Relaxed structures: TaWS2Te2

The amount of Nb in TaWS2Te2 was varied, by putting it in place of one Ta atom in cells of 54 and 24 atoms. In each cell the atoms and the lattice relaxed.

TaWS2Te2 (P-6m2), relaxed in LDA (VASP) (doubtful: a reported test of magnetic order or of stability may not show what is said of it):
{"group": "P-6m2", "cell": {"a": 3.352, "c": 12.873}, "sites": [["S", "2h", "1/3", "2/3", 0.1188], ["Ta", "1a", 0, 0, 0], ["Te", "2g", 0, 0, 0.3542], ["W", "1d", "1/3", "2/3", 0.5]]}

TaWS2Te2 (P-6m2), relaxed in r2SCAN+rVV10+SOC (our DFT code) (doubtful: a reported test of magnetic order or of stability may not show what is said of it):
{"group": "P-6m2", "cell": {"a": 3.414, "c": 13.236}, "sites": [["S", "2h", "1/3", "2/3", 0.1152], ["Ta", "1a", 0, 0, 0], ["Te", "2g", 0, 0, 0.3595], ["W", "1d", "1/3", "2/3", 0.5]]}

Nb substituting for Ta in TaWS2Te2 (P-6m2), 11.1% Nb, relaxed in r2SCAN+D3(BJ) (our DFT code) (doubtful: the cells may differ in a second way, such as a distortion that only some of them made, so their differences needn't come from the stated change):
{"group": "P-6m2", "cell": {"a": 10.233, "c": 13.211}, "sites": [["Nb", "1a", 0, 0, 0], ["S", "6n", 0.1088, 0.5544, 0.1139], ["S", "6n", 0.111, 0.222, 0.1183], ["S", "6n", 0.4449, 0.2224, 0.1143], ["Ta", "1c", "1/3", "2/3", 0], ["Ta", "1e", "2/3", "1/3", 0], ["Ta", "6l", 0.0042, 0.3287, 0], ["Te", "2g", 0, 0, 0.3595], ["Te", "2h", "1/3", "2/3", 0.3592], ["Te", "2i", "2/3", "1/3", 0.3596], ["Te", "12o", 0, 0.3334, 0.3595], ["W", "3k", 0.111, 0.2221, 0.5], ["W", "3k", 0.1113, 0.5556, 0.5], ["W", "3k", 0.4442, 0.2221, 0.5]]}

Nb substituting for Ta in TaWS2Te2 (P-6m2), 11.1% Nb, relaxed in rVV10 (our DFT code) (doubtful: the cells may differ in a second way, such as a distortion that only some of them made, so their differences needn't come from the stated change):
{"group": "P-6m2", "cell": {"a": 10.381, "c": 13.284}, "sites": [["Nb", "1a", 0, 0, 0], ["S", "6n", 0.1099, 0.5549, 0.1154], ["S", "6n", 0.1114, 0.2227, 0.118], ["S", "6n", 0.4446, 0.2223, 0.1158], ["Ta", "1c", "1/3", "2/3", 0], ["Ta", "1e", "2/3", "1/3", 0], ["Ta", "6l", 0.0022, 0.3305, 0], ["Te", "2g", 0, 0, 0.3571], ["Te", "2h", "1/3", "2/3", 0.357], ["Te", "2i", "2/3", "1/3", 0.3574], ["Te", "12o", 0, 0.3334, 0.3572], ["W", "3k", 0.111, 0.222, 0.5], ["W", "3k", 0.1113, 0.5556, 0.5], ["W", "3k", 0.4442, 0.2221, 0.5]]}

Nb substituting for Ta in TaWS2Te2 (P-6m2), 11.1% Nb, relaxed in HSE06+D3(BJ) (our DFT code) (doubtful: the cells may differ in a second way, such as a distortion that only some of them made, so their differences needn't come from the stated change):
{"group": "P-6m2", "cell": {"a": 10.012, "c": 12.693}, "sites": [["Nb", "1a", 0, 0, 0], ["S", "6n", 0.1076, 0.5538, 0.1185], ["S", "6n", 0.1103, 0.2206, 0.1245], ["S", "6n", 0.4453, 0.2226, 0.1195], ["Ta", "1c", "1/3", "2/3", 0], ["Ta", "1e", "2/3", "1/3", 0], ["Ta", "6l", 0.0042, 0.3266, 0], ["Te", "2g", 0, 0, 0.3531], ["Te", "2h", "1/3", "2/3", 0.352], ["Te", "2i", "2/3", "1/3", 0.3535], ["Te", "12o", 0.0001, 0.3335, 0.3529], ["W", "3k", 0.1111, 0.2221, 0.5], ["W", "3k", 0.1119, 0.556, 0.5], ["W", "3k", 0.4436, 0.2218, 0.5]]}

Nb substituting for Ta in TaWS2Te2 (P-6m2), 25% Nb, relaxed in r2SCAN+D3(BJ) (our DFT code) (doubtful: the cells may differ in a second way, such as a distortion that only some of them made, so their differences needn't come from the stated change):
{"group": "P-6m2", "cell": {"a": 6.826, "c": 13.184}, "sites": [["Nb", "1c", "1/3", "2/3", 0], ["S", "2g", 0, 0, 0.1127], ["S", "6n", 0.0006, 0.5003, 0.1166], ["Ta", "3j", 0.3443, 0.1721, 0], ["Te", "2h", "1/3", "2/3", 0.3631], ["Te", "6n", 0.3325, 0.1662, 0.3579], ["W", "1b", 0, 0, 0.5], ["W", "3k", 0.5049, 0.0098, 0.5]]}

Nb substituting for Ta in TaWS2Te2 (P-6m2), 25% Nb, relaxed in LDA (VASP) (doubtful: the cells may differ in a second way, such as a distortion that only some of them made, so their differences needn't come from the stated change):
{"group": "P-6m2", "cell": {"a": 6.715, "c": 12.833}, "sites": [["Nb", "1c", "1/3", "2/3", 0], ["S", "2g", 0, 0, 0.1165], ["S", "6n", 0.5003, 0.0006, 0.1201], ["Ta", "3j", 0.3414, 0.1707, 0], ["Te", "2h", "1/3", "2/3", 0.3556], ["Te", "6n", 0.3329, 0.1665, 0.3535], ["W", "1b", 0, 0, 0.5], ["W", "3k", 0.5018, 0.0036, 0.5]]}

Nb substituting for Ta in TaWS2Te2 (P-6m2), 25% Nb, relaxed in r2SCAN+rVV10+SOC (our DFT code) (doubtful: the cells may differ in a second way, such as a distortion that only some of them made, so their differences needn't come from the stated change):
{"group": "P-6m2", "cell": {"a": 6.836, "c": 13.225}, "sites": [["Nb", "1c", "1/3", "2/3", 0], ["S", "2g", 0, 0, 0.1128], ["S", "6n", 0.5, 0, 0.1163], ["Ta", "3j", 0.3429, 0.1714, 0], ["Te", "2h", "1/3", "2/3", 0.3604], ["Te", "6n", 0.3331, 0.1665, 0.3592], ["W", "1b", 0, 0, 0.5], ["W", "3k", 0.501, 0.0021, 0.5]]}

Nb substituting for Ta in TaWS2Te2 (P-6m2), 25% Nb, relaxed in HSE06+D3(BJ) (our DFT code) (doubtful: the cells may differ in a second way, such as a distortion that only some of them made, so their differences needn't come from the stated change):
{"group": "P-6m2", "cell": {"a": 6.686, "c": 12.653}, "sites": [["Nb", "1c", "1/3", "2/3", 0], ["S", "2g", 0, 0, 0.1176], ["S", "6n", 0.0024, 0.5012, 0.1221], ["Ta", "3j", 0.3443, 0.1722, 0], ["Te", "2h", "1/3", "2/3", 0.3578], ["Te", "6n", 0.3323, 0.1662, 0.351], ["W", "1b", 0, 0, 0.5], ["W", "3k", 0.5061, 0.0123, 0.5]]}
